Relaxed structures: TiSiC2

Hydrostatic pressure was applied to TiSiC2. The atoms and the lattice relaxed at each pressure.

TiSiC2 (P63mc), relaxed in r2SCAN (VASP):
{"group": "P6_3mc", "cell": {"a": 3.228, "c": 10.367}, "sites": [["C", "2a", 0, 0, 0.489], ["C", "2b", "1/3", "2/3", 0.2567], ["Si", "2b", "1/3", "2/3", 0.4374], ["Ti", "2a", 0, 0, 0.1929]]}

TiSiC2 (P63mc), at 5 GPa, relaxed in r2SCAN (VASP):
{"group": "P6_3mc", "cell": {"a": 3.205, "c": 10.255}, "sites": [["C", "2a", 0, 0, 0.4887], ["C", "2b", "1/3", "2/3", 0.2565], ["Si", "2b", "1/3", "2/3", 0.4378], ["Ti", "2a", 0, 0, 0.1929]]}

TiSiC2 (P63mc), at 10 GPa, relaxed in r2SCAN (VASP):
{"group": "P6_3mc", "cell": {"a": 3.184, "c": 10.148}, "sites": [["C", "2a", 0, 0, 0.4884], ["C", "2b", "1/3", "2/3", 0.2563], ["Si", "2b", "1/3", "2/3", 0.4382], ["Ti", "2a", 0, 0, 0.1931]]}

TiSiC2 (P63mc), at 10 GPa, relaxed in PBEsol (VASP):
{"group": "P6_3mc", "cell": {"a": 3.183, "c": 10.021}, "sites": [["C", "2a", 0, 0, 0.4879], ["C", "2b", "1/3", "2/3", 0.2546], ["Si", "2b", "1/3", "2/3", 0.4392], ["Ti", "2a", 0, 0, 0.1943]]}

TiSiC2 (P63mc), at 20 GPa, relaxed in r2SCAN (VASP):
{"group": "P6_3mc", "cell": {"a": 3.151, "c": 9.936}, "sites": [["C", "2a", 0, 0, 0.4876], ["C", "2b", "1/3", "2/3", 0.2555], ["Si", "2b", "1/3", "2/3", 0.439], ["Ti", "2a", 0, 0, 0.1939]]}

TiSiC2 (P63mc), at 20 GPa, relaxed in PBEsol (VASP):
{"group": "P6_3mc", "cell": {"a": 3.16, "c": 9.727}, "sites": [["C", "2a", 0, 0, 0.4863], ["C", "2b", "1/3", "2/3", 0.2526], ["Si", "2b", "1/3", "2/3", 0.4406], ["Ti", "2a", 0, 0, 0.1965]]}
